Relaxed structures: Au3Sb2

Films of Au3Sb2 with (010) faces were cut to different thicknesses. Each has the bulk's composition, and bare surfaces. The in-plane lattice was held at the bulk's, and all atoms relaxed.

The (010) surface of Au3Sb2 (Ibam), 5.7 Å film, relaxed in r2SCAN:
10
Lattice="5.8955 0 0 0 6.6941 0 0 0 16.2235" pbc="T T F"
Sb 0 1.455 6.409
Sb 2.948 5.239 6.409
Au 2.948 1.184 6.964
Au 0 5.51 6.964
Au 1.474 3.347 8.112
Au 4.422 3.347 8.112
Au 0 1.184 9.259
Au 2.948 5.51 9.259
Sb 2.948 1.455 9.814
Sb 0 5.239 9.814

The (010) surface of Au3Sb2 (Ibam), 5.7 Å film, relaxed in PBEsol:
10
Lattice="5.8334 0 0 0 6.6356 0 0 0 16.2235" pbc="T T F"
Sb 0 1.445 6.414
Sb 2.917 5.191 6.414
Au 2.917 1.178 6.97
Au 0 5.457 6.97
Au 1.458 3.318 8.112
Au 4.375 3.318 8.112
Au 0 1.178 9.254
Au 2.917 5.457 9.254
Sb 2.917 1.445 9.809
Sb 0 5.191 9.809

The (010) surface of Au3Sb2 (Ibam), 11.3 Å film, relaxed in r2SCAN:
20
Lattice="5.8955 0 0 0 6.6941 0 0 0 21.8905" pbc="T T F"
Sb 0 1.378 6.477
Sb 2.948 5.316 6.477
Au 2.948 1.282 6.843
Au 0 5.412 6.843
Au 1.474 3.347 8.162
Au 4.422 3.347 8.162
Au 0 1.196 9.332
Au 2.948 5.498 9.332
Sb 2.948 1.49 9.868
Sb 0 5.204 9.868
Sb 0 1.857 12.022
Sb 2.948 4.837 12.022
Au 2.948 2.151 12.558
Au 0 4.543 12.558
Au 1.474 0 13.728
Au 4.422 0 13.728
Au 0 2.065 15.048
Au 2.948 4.629 15.048
Sb 2.948 1.969 15.414
Sb 0 4.725 15.414

The (010) surface of Au3Sb2 (Ibam), 11.3 Å film, relaxed in PBEsol:
20
Lattice="5.8334 0 0 0 6.6356 0 0 0 21.8905" pbc="T T F"
Sb 0 1.391 6.476
Sb 2.917 5.245 6.476
Au 2.917 1.244 6.912
Au 0 5.392 6.912
Au 1.458 3.318 8.169
Au 4.375 3.318 8.169
Au 0 1.177 9.32
Au 2.917 5.459 9.32
Sb 2.917 1.484 9.89
Sb 0 5.152 9.89
Sb 0 1.834 12
Sb 2.917 4.802 12
Au 2.917 2.141 12.571
Au 0 4.495 12.571
Au 1.458 0 13.721
Au 4.375 0 13.721
Au 0 2.074 14.978
Au 2.917 4.562 14.978
Sb 2.917 1.927 15.414
Sb 0 4.709 15.414

The (010) surface of Au3Sb2 (Ibam), 17.0 Å film, relaxed in r2SCAN:
30
Lattice="5.8955 0 0 0 6.6941 0 0 0 27.5575" pbc="T T F"
Sb 0 1.314 6.602
Sb 2.948 5.38 6.602
Au 2.948 1.377 6.728
Au 0 5.317 6.728
Au 1.474 3.347 8.148
Au 4.422 3.347 8.148
Au 0 1.218 9.407
Au 2.948 5.476 9.407
Sb 2.948 1.489 9.8
Sb 0 5.206 9.8
Sb 0 1.859 12.101
Sb 2.948 4.835 12.101
Au 2.948 2.129 12.463
Au 0 4.565 12.463
Au 1.474 0 13.779
Au 4.422 0 13.779
Au 0 2.129 15.095
Au 2.948 4.565 15.095
Sb 2.948 1.859 15.457
Sb 0 4.835 15.457
Sb 0 1.489 17.758
Sb 2.948 5.206 17.758
Au 2.948 1.218 18.151
Au 0 5.476 18.151
Au 1.474 3.347 19.41
Au 4.422 3.347 19.41
Au 0 1.377 20.829
Au 2.948 5.317 20.829
Sb 2.948 1.314 20.955
Sb 0 5.38 20.955

The (010) surface of Au3Sb2 (Ibam), 17.0 Å film, relaxed in PBEsol:
30
Lattice="5.8334 0 0 0 6.6356 0 0 0 27.5575" pbc="T T F"
Sb 0 1.313 6.611
Sb 2.917 5.323 6.611
Au 2.917 1.357 6.798
Au 0 5.279 6.798
Au 1.458 3.318 8.181
Au 4.375 3.318 8.181
Au 0 1.207 9.416
Au 2.917 5.429 9.416
Sb 2.917 1.477 9.843
Sb 0 5.159 9.843
Sb 0 1.843 12.095
Sb 2.917 4.793 12.095
Au 2.917 2.114 12.505
Au 0 4.521 12.505
Au 1.458 0 13.779
Au 4.375 0 13.779
Au 0 2.114 15.052
Au 2.917 4.521 15.052
Sb 2.917 1.843 15.463
Sb 0 4.793 15.463
Sb 0 1.477 17.715
Sb 2.917 5.159 17.715
Au 2.917 1.207 18.142
Au 0 5.429 18.142
Au 1.458 3.318 19.377
Au 4.375 3.318 19.377
Au 0 1.357 20.759
Au 2.917 5.279 20.759
Sb 2.917 1.313 20.946
Sb 0 5.323 20.946

The (010) surface of Au3Sb2 (Ibam), 22.7 Å film, relaxed in r2SCAN:
40
Lattice="5.8955 0 0 0 6.6941 0 0 0 33.2245" pbc="T T F"
Sb 0 1.368 6.42
Sb 2.948 5.326 6.42
Au 2.948 1.295 6.734
Au 0 5.399 6.734
Au 1.474 3.347 8.05
Au 4.422 3.347 8.05
Au 0 1.215 9.28
Au 2.948 5.479 9.28
Sb 2.948 1.482 9.713
Sb 0 5.212 9.713
Sb 0 1.847 11.99
Sb 2.948 4.847 11.99
Au 2.948 2.146 12.382
Au 0 4.548 12.382
Au 1.474 0 13.664
Au 4.422 0 13.664
Sb 2.948 2.023 15.238
Sb 0 4.671 15.238
Au 0 1.918 15.263
Au 2.948 4.776 15.263
Sb 0 1.324 17.987
Au 2.948 1.429 17.962
Au 0 5.265 17.962
Sb 2.948 5.37 17.987
Au 1.474 3.347 19.56
Au 4.422 3.347 19.56
Au 0 1.201 20.842
Au 2.948 5.493 20.842
Sb 2.948 1.5 21.234
Sb 0 5.194 21.234
Sb 0 1.865 23.511
Sb 2.948 4.829 23.511
Au 2.948 2.132 23.945
Au 0 4.562 23.945
Au 1.474 0 25.174
Au 4.422 0 25.174
Au 0 2.052 26.491
Au 2.948 4.642 26.491
Sb 2.948 1.979 26.805
Sb 0 4.715 26.805

The (010) surface of Au3Sb2 (Ibam), 22.7 Å film, relaxed in PBEsol:
40
Lattice="5.8334 0 0 0 6.6356 0 0 0 33.2245" pbc="T T F"
Sb 0 1.373 6.468
Sb 2.917 5.263 6.468
Au 2.917 1.268 6.836
Au 0 5.368 6.836
Au 1.458 3.318 8.109
Au 4.375 3.318 8.109
Au 0 1.204 9.319
Au 2.917 5.431 9.319
Sb 2.917 1.469 9.782
Sb 0 5.167 9.782
Sb 0 1.835 12.024
Sb 2.917 4.8 12.024
Au 2.917 2.122 12.441
Au 0 4.513 12.441
Au 1.458 0 13.692
Au 4.375 0 13.692
Au 0 1.91 15.229
Au 2.917 4.726 15.229
Sb 2.917 1.997 15.29
Sb 0 4.638 15.29
Sb 0 1.32 17.935
Sb 2.917 5.315 17.935
Au 2.917 1.408 17.995
Au 0 5.227 17.995
Au 1.458 3.318 19.532
Au 4.375 3.318 19.532
Au 0 1.196 20.783
Au 2.917 5.44 20.783
Sb 2.917 1.482 21.201
Sb 0 5.153 21.201
Sb 0 1.849 23.442
Sb 2.917 4.787 23.442
Au 2.917 2.114 23.905
Au 0 4.522 23.905
Au 1.458 0 25.115
Au 4.375 0 25.115
Au 0 2.05 26.388
Au 2.917 4.586 26.388
Sb 2.917 1.945 26.757
Sb 0 4.691 26.757
